Crystal record: Mg2ZnSnO4 (C2/m)

Mg2ZnSnO4 was derived from Mg2ZnGeO4 (C2/m; itself made from MgZnO2 by substitution) by replacing Ge by Sn.

Structure relaxed by r2SCAN in the program VASP. Also run on that structure: the hybrid HSE06 (VASP). Relaxed separately: PBEsol (VASP).

Computing times, on virtual CPUs of a shared Intel Xeon server
Method | k-points | One run
r2SCAN (VASP) | 9×9×5 | not given
PBEsol (VASP) | 9×9×5 | not given
MS2 (GPAW) | 9×9×5 | 6.8 min on 8 CPUs
mBEEF (VASP) | 9×9×5 | not given
HSE06 (VASP) | 5×5×3 | not given
HSE06+BSE (VASP) | 9×9×5 | not given
One run is the wall time to compute the 8-atom cell from scratch, at fixed geometry with those k-points, plus any analysis of its bands, orbitals and charges, which differs between methods. Semilocal runs correct the energies, forces and stresses of HSE06 (VASP) for a coarse k-mesh, and a single run's time leaves them out. The time of a method with +BSE in its name includes its semilocal bands and screening, but not the run whose gap it borrows.

A machine-learned potential finds that this structure, once disturbed, distorts and gains at least 126 meV per atom. Optical values are for the mean permittivity over polarisations, from direct transitions, broadened by 0.1 eV or more, and lack excitons, local fields and phonons. They have a k-mesh of their own (16×16×10), which can leave them a few per cent off. For HSE06 they come from the transitions of r2SCAN, all moved by the difference between the direct gaps, which can jump by a few tenths of an eV where that gap changes its k-point or its bands. The onset of absorption is not the band gap. In tests on known crystals, it was typically 23% too low in PBEsol and 8% too low in r2SCAN, but 9% too high with the hybrid HSE06. In tests on transparent crystals, the index at 589 nm was typically 11% too high in PBEsol and 6% too high in r2SCAN, and 3 or 4% off with the hybrid HSE06. The HSE06 k-mesh is coarse, which can put its gap about 0.05 eV off. A review of the runs doubts the reflectance at 589 nm from r2SCAN (VASP), PBEsol (VASP) and HSE06 (VASP), as the result may have an error that comes from the set-up or the analysis.

Property | r2SCAN | HSE06 | PBEsol
Band gap (eV) | 0.87 | 1.28 | 0.87
Formation energy (eV/atom) | −1.944 | n/a | −1.845
Volume per atom (Å³) | 11.55 | n/a | 11.20
Onset of strong absorption (10 per μm), in eV | 1.42 | 1.82 | 1.49
Reflectance at 589 nm (%) | 12.8 | 31.2 | 20.2
Refractive index at 589 nm | 2.09 | 2.76 | 2.52

In r2SCAN the gap is indirect; the valence edge is mainly O p and Sn s; the conduction edge is mainly Sn p and O p. Excitons were added by the Bethe-Salpeter equation (HSE06+BSE, in VASP), on r2SCAN bands moved rigidly to the gap of HSE06. In tests, such excitons' binding energies lay 10 to 90% above those of published calculations. The ions are held still. In a polar crystal their screening weakens the real binding, at times severalfold if it is well under 1 eV. HSE06's gap is often 1 to 3 eV too narrow in a wide-gap crystal, and about 1 eV in a thin film, which puts the excitons too low by as much, and an index up to 15% too high. In HSE06+BSE, the lowest direct exciton's binding energy is 0.47 eV, the lowest bright exciton's energy is 1.32 eV and the onset of strong absorption is 1.19 eV. The binding energy counts from the smallest direct gap, and that exciton is bright.

At 0 K, PBEsol finds it unstable, with imaginary vibration at the zone centre (down to 89i cm⁻¹).

The crystal is monoclinic (C2/m). Its primitive cell in POSCAR format:
Mg2ZnSnO4
1.0
5.193 -1.5231 -0.0255
5.193 1.5231 -0.0255
-0.9799 0 5.8474
O Mg Zn Sn
4 2 1 1
Direct
0.1325 0.1325 0.8816
0.8675 0.8675 0.1184
0.6364 0.6364 0.3084
0.3636 0.3636 0.6916
0.7586 0.7586 0.7921
0.2414 0.2414 0.2079
0.5 0.5 0
0 0 0.5

Mg has 5 O at 2.02 to 2.13 Å; Zn has 6 O at 2.11 to 2.24 Å; Sn has 6 O at 2.44 to 2.48 Å.